Crystal record: SnGeSe4 (C2/m)

The starting structure is that of SnSe2 (P-3m1), with 1/2 of the Sn replaced by Ge in one ordered arrangement.

PBE+D3(BJ): plane-wave DFT (GPAW), gave the structure
HSEsol: hybrid DFT (VASP), at the PBE+D3(BJ) geometry
PET-OMAD-S+D3(BJ): machine-learned potential, relaxed for itself

Computing times, on virtual CPUs of a shared server
Method | k-points | One run
PBE+D3(BJ) (GPAW) | 8×5×8 | 4.7 min on 2 CPUs
HSEsol (VASP) | 4×3×4 | not given
PET-OMAD-S+D3(BJ) | n/a | under 1 s on 1 CPU
One run is the wall time to compute the 6-atom cell from scratch, at fixed geometry with those k-points, plus any analysis of its bands, orbitals and charges, which differs between methods.

The HSEsol k-mesh misses a band edge, which was reached by a step of 0.54 eV along the PBE+D3(BJ) bands.

data_SnGeSe4
_symmetry_space_group_name_H-M 'C2/m'
_symmetry_Int_Tables_number 12
_cell_length_a 13.472
_cell_length_b 3.728
_cell_length_c 6.457
_cell_angle_alpha 90
_cell_angle_beta 118.12
_cell_angle_gamma 90
loop_
_atom_site_label
_atom_site_fract_x
_atom_site_fract_y
_atom_site_fract_z
Ge1 0 0 0
Se1 0.1308 0 0.8109
Se2 0.6295 0 0.2817
Sn1 0 0.5 0.5

Sn has 6 Se at 2.70 to 2.71 Å; Ge has 6 Se at 2.57 to 2.61 Å.

Property | Method and value
Band gap (eV) | PBE+D3(BJ) gives 0.02, HSEsol gives 0.57
Formation energy (eV/atom) | PBE+D3(BJ) gives −0.253, PET-OMAD-S+D3(BJ) gives −0.260
Volume per atom (Å³) | PBE+D3(BJ) gives 23.83, PET-OMAD-S+D3(BJ) gives 21.88
Bulk modulus (GPa) | PET-OMAD-S+D3(BJ) gives 48

At 0 K, PET-OMAD-S+D3(BJ) finds no imaginary vibration in a supercell of 48 atoms.